Computed properties of Zr4SSeTe6 (P3m1)

Zr4SSeTe6 was built from Mo4SSeTe6 (P3m1; itself made from MoTe2 by substitution) by replacing Mo by Zr.

How was it computed?
Structure relaxed by rev-vdW-DF2 in the program VASP.

Computing times, on virtual CPUs of a shared server
Method | k-points | One run
rev-vdW-DF2 (VASP) | 10×10×1 | 3.6 min on 12 CPUs
One run is the wall time to compute the 12-atom cell from scratch, at fixed geometry with those k-points, plus any analysis of its bands, orbitals and charges, which differs between methods.

Where are the atoms?
The crystal is trigonal (P3m1). Its primitive cell in extended XYZ format, in Å:
12
Lattice="1.9184 0 3.3228 -3.8368 0 0 0 -26.9003 0" pbc="T T T"
S 0 -5.016 0
Se 0 -21.88 2.215
Zr 0 -3.688 2.215
Zr 0 -9.875 0
Zr 0 -16.891 2.215
Zr 0 -23.435 0
Te 0 -7.995 2.215
Te 0 -1.705 0
Te 0 -11.753 2.215
Te 0 -15.011 0
Te 0 -18.772 0
Te 0 -25.38 2.215

What does the calculation predict?
Volume per atom (Å³): rev-vdW-DF2 gives 28.58

It has no band gap in rev-vdW-DF2.